Zn2In (Cmcm)

Zn2In was modelled from Li2In (Cmcm) by replacing Li by Zn.

How was it computed?
We optimised the atoms and lattice with plane-wave PBEsol in our DFT code, keeping the symmetry. For comparison we relaxed it with the hybrid HSE06 (our DFT code).

Computing times, on virtual CPUs of a shared AMD EPYC server
Method | k-points | One run
PBEsol (our DFT code) | 8×8×7 | 22 s on 1 CPU
r2SCAN (our DFT code) | 8×8×7 | 20 s on 1 CPU
HSE06 (our DFT code) | 7×7×6 | 47 s on 4 CPUs
HSE12 (our DFT code) | 7×7×6 | 43 s on 4 CPUs
One run is the wall time to compute the 6-atom cell from scratch, at fixed geometry with those k-points, plus any analysis of its bands, orbitals and charges, which differs between methods.

The cell's proportions changed by 48% as it relaxed. A machine-learned potential finds that this structure, once disturbed, distorts and gains at least 66 meV per atom. The plasma energy is the unscreened one, from the bands' slopes on the Fermi surface, which was sampled on a fine grid of its own, and not on the k-mesh. It is not the plasmon's energy, which is shifted by transitions between bands. Among metals that have been measured, Drude fits to optical data mostly come within 10% of such values for simple and noble metals. They are up to about 40% lower for transition metals and their compounds, and lower still for strongly correlated ones. The mean over directions is a root mean square. The product ρλ of resistivity and mean free path follows from the Fermi surface alone, which was sampled on a fine grid of its own, and not on the k-mesh. It assumes one mean free path λ for all electrons, and gives neither ρ nor λ by itself. The smaller it is, the less resistivity a thin film's or wire's surfaces add. As a guide to real films it is rough: among metals that have been measured, fits to resistivity against thickness match it for some, and are larger for most, at times tenfold. The mean over directions is a harmonic one. HSE06 tends to make a metal's bands too wide and its moments too large, so a GGA is often nearer to measurement.

Where are the atoms?
data_Zn2In
_symmetry_space_group_name_H-M 'Cmcm'
_symmetry_Int_Tables_number 63
_cell_length_a 4.073
_cell_length_b 12.724
_cell_length_c 4.148
_cell_angle_alpha 90
_cell_angle_beta 90
_cell_angle_gamma 90
loop_
_atom_site_label
_atom_site_fract_x
_atom_site_fract_y
_atom_site_fract_z
Zn1 0 0.1081 0.25
Zn2 0 0.2492 0.75
In1 0 0.4136 0.25

What is known of its stability?
At 0 K, PBEsol finds it unstable against strain, though local-orbital LDA in the program SIESTA finds no imaginary vibration at the zone centre. In PBEsol it is unstable against its elements.

What does the calculation predict?
Property | PBEsol | HSE06
Formation energy (eV/atom) | 0.115 | 0.094
Volume per atom (Å³) | 17.92 | 18.78
Drude plasma energy (mean over directions), in eV | 10.58 | n/a
Resistivity times mean free path, ρλ (mean over directions), in 10⁻¹⁶ Ω m² | 6.8 | n/a

It has no band gap in PBEsol. It has none in HSE06 or HSE12 either. The machine-learned potential MACE-MPA-0 has no result, as it relaxes the crystal to another structure.